Magnetic moments of SmFeAl (Amm2)

The starting structure is Materials Project mp-1219102.

VASP relaxed the atoms and the lattice in PBE, with PBE PAW potentials (Al, Fe_pv, Sm_3), a 520 eV cutoff, Gaussian smearing of 0.1 eV and 6×6×2 k-points along the computed cell's own vectors. The spins are collinear and spin–orbit coupling is left out, so no moment has an orbital part. An atom's moment is the part within a sphere round it, so the atoms' moments needn't add up to the cell's. In a test, such moments on V to Ni lay typically 0.2 to 0.4 μB from measured ordered moments. In a test, a search of spin orders like the one below ended with antiparallel spins for three in four known antiferromagnets, and with parallel ones for seven in eight ferromagnets.

Computing times, on virtual CPUs of a shared Intel Xeon server
Method | k-points | Work | Runs | Total CPU time
PBE (VASP) | 6×6×2 | 1 cell of 24 atoms, relaxed | 10 | 15 h
A total includes any relaxation, mostly from another method's geometry, and further runs for band edges, spin states, other properties or references, whose cells and meshes can differ.

The 4f electrons of Sm are frozen in the core, as in Sm³⁺, so no computed moment includes theirs. By Hund's rules the free ion has 0.71 μB, from spin and orbit together, and a crystal's field can lower that. The PBE formation energy is against the pure elements, each relaxed by the same method, and has no fitted corrections. In a test on known compounds, such values lay typically 0.05 eV per atom from measured enthalpies, and over 0.18 in one case of ten. It doesn't show whether the crystal is stable against other compounds.

Net spin moment of the 24-atom cell, without the 4f electrons of Sm: PBE gives 0.00 μB
Formation energy: PBE gives −0.226 eV/atom
Volume: PBE gives 18.86 Å³ per atom

In PBE the state given has antiparallel spins that cancel, and no gap or one of under 0.1 eV. Its spins started with sizes of 3 μB on Fe. The cell was doubled to hold this order. The crystal was first relaxed from a start with parallel spins, and two other patterns of signs were then tried at that geometry. The lower lay 12 meV per atom of Fe below the first state, so it was relaxed in its turn and is the one given. The first had parallel spins, with a net moment of 13.04 μB for this cell. An order that wasn't tried may lie lower. The relaxation kept the symmetry of the atoms and their starting spins. Any distortions of under 0.02 Å were then averaged out.

The crystal is orthorhombic (Amm2). Its 24-atom cell in fractional coordinates:
a, b, c = 5.463, 5.488, 17.411 Å; α, β, γ = 90°, 90°, 119.85°
Al 0.8411 0.6822 0
Al 0.1607 0.836 0.75
Al 0.6753 0.836 0.75
Al 0.1627 0.3254 0.75
Al 0.8411 0.6822 0.5
Al 0.1607 0.836 0.25
Al 0.6753 0.836 0.25
Al 0.1627 0.3254 0.25
Fe 0.0069 0.0137 0.8805
Fe 0.0069 0.0137 0.6195
Fe 0.8384 0.1565 0
Fe 0.3181 0.1565 0
Fe 0.0069 0.0137 0.3805
Fe 0.0069 0.0137 0.1195
Fe 0.8384 0.1565 0.5
Fe 0.3181 0.1565 0.5
Sm 0.333 0.6659 0.9073
Sm 0.6624 0.3249 0.8506
Sm 0.6624 0.3249 0.6494
Sm 0.333 0.6659 0.5927
Sm 0.333 0.6659 0.4073
Sm 0.6624 0.3249 0.3506
Sm 0.6624 0.3249 0.1494
Sm 0.333 0.6659 0.0927

Spin moments in μB, without the 4f electrons of Sm, in the same order of atoms:
PBE: −0.04 0.00 0.00 0.00 0.04 0.00 0.00 0.00 2.03 −2.04 2.11 2.11 −2.04 2.03 −2.11 −2.11 −0.21 −0.16 0.16 0.21 0.21 0.16 −0.16 −0.21